Relaxed structures from a DFT study of ZnO (P63mc) with Se on 6.25% of the O sites (2.6×10²¹ cm⁻³); periodic array of neutral dopants, at the undoped r2SCAN lattice

They can include metastable forms, forms that only their symmetry keeps from distorting, and reference structures, such as a clean host or a free molecule. Many lattices were held, and may come from another functional.

A doped cell (Zn16SeO15), relaxed in r2SCAN on the undoped crystal's lattice:
{"group": "P3m1", "cell": {"a": 6.471, "c": 10.423}, "sites": [["O", "1b", "1/3", "2/3", 0.4486], ["O", "1b", "1/3", "2/3", 0.9341], ["O", "1c", "2/3", "1/3", 0.1914], ["O", "3d", 0.1656, 0.3311, 0.6909], ["O", "3d", 0.1713, 0.3426, 0.1899], ["O", "3d", 0.3208, 0.1604, 0.428], ["O", "3d", 0.3275, 0.1637, 0.952], ["Se", "1c", "2/3", "1/3", 0.6756], ["Zn", "1b", "1/3", "2/3", 0.2612], ["Zn", "1b", "1/3", "2/3", 0.743], ["Zn", "1c", "2/3", "1/3", 0.0003], ["Zn", "1c", "2/3", "1/3", 0.4526], ["Zn", "3d", 0.1635, 0.3269, 0.5014], ["Zn", "3d", 0.1721, 0.3442, 0.0038], ["Zn", "3d", 0.2987, 0.1494, 0.766], ["Zn", "3d", 0.3254, 0.1627, 0.2409]]}
